Ba3Ti2O3S4 (P63)

Ba3Ti2O3S4 was modelled from Ba3V2O3S4 (P63) by replacing V by Ti.

r2SCAN: meta-GGA DFT (our DFT code), gave the structure
HSE06: hybrid DFT (our DFT code), relaxed for itself
PBEsol: plane-wave DFT (our DFT code), relaxed for itself
CHGNet 0.3.0: machine-learned potential, relaxed for itself

Computing times, on virtual CPUs of a shared AMD EPYC server
Method | k-points | One run
r2SCAN (our DFT code) | 4×4×5 | 90 s on 2 CPUs
r2SCAN (VASP) | 4×4×5 | not given
PBEsol (our DFT code) | 4×4×5 | 88 s on 1 CPU
r2SCAN+rVV10 (our DFT code) | 4×4×5 | 50 s on 2 CPUs
HSEsol (our DFT code) | 2×2×3 | 83 s on 2 CPUs
HSE06 (our DFT code) | 4×4×5 | 68 s on 12 CPUs
CHGNet 0.3.0 | n/a | under 1 s on 1 CPU
PBEsol+DMFT (w2dynamics) | 6×4×4 | not given
One run is the wall time to compute the 24-atom cell from scratch, at fixed geometry with those k-points, plus any analysis of its bands, orbitals and charges, which differs between methods. DMFT's k-points and times are for primitive cells, which can have fewer atoms, and one run covers its bands and all the iterations of its loop.

The formation energy's elemental references include the S8 molecule.

The crystal is hexagonal, P63 (No. 173), with a = 10.175 Å, c = 6.159 Å. Its sites are O 6c (0.5259, 0.1525, 0.243); S 2b (1/3, 2/3, 0.260), 6c (0.2049, 0.1720, 0.027); Ti 2a (0, 0, 0.232), 2b (2/3, 1/3, 0.138); Ba 6c (0.3967, 0.3280, 0.499).

Band gap (eV): r2SCAN gives 1.45, HSE06 gives 2.09, PBEsol gives 1.12
Formation energy (eV/atom): r2SCAN gives −2.617, HSE06 gives −2.499, PBEsol gives −2.398
Volume per atom (Å³): r2SCAN gives 23.01, HSE06 gives 23.05, PBEsol gives 22.04, CHGNet 0.3.0 gives 23.36
Bulk modulus (GPa): CHGNet 0.3.0 gives 36
Harmonic-mean electron mass (m_e): r2SCAN gives 2.154, PBEsol gives 1.644
Harmonic-mean hole mass (m_e): r2SCAN gives 4.11

In r2SCAN the gap is direct; the valence edge is mainly S p; the conduction edge is mainly Ti d and S p. Dynamical mean-field theory (PBEsol+DMFT in w2dynamics; U = 4.6 eV and J = 0.57 eV on Ti d; a static U of 8 eV on O p and 3 eV on S p) describes the paramagnet at 600 K. Such results depend on U and J, and a gap is typically 0.6 eV off. The paramagnet is an insulator, whose states are 3% Ti d just below the gap and 66% just above. It has a gap of about 1.6 eV and no large unscreened d moment.

At 0 K, CHGNet 0.3.0 finds no imaginary vibration in a supercell of 48 atoms.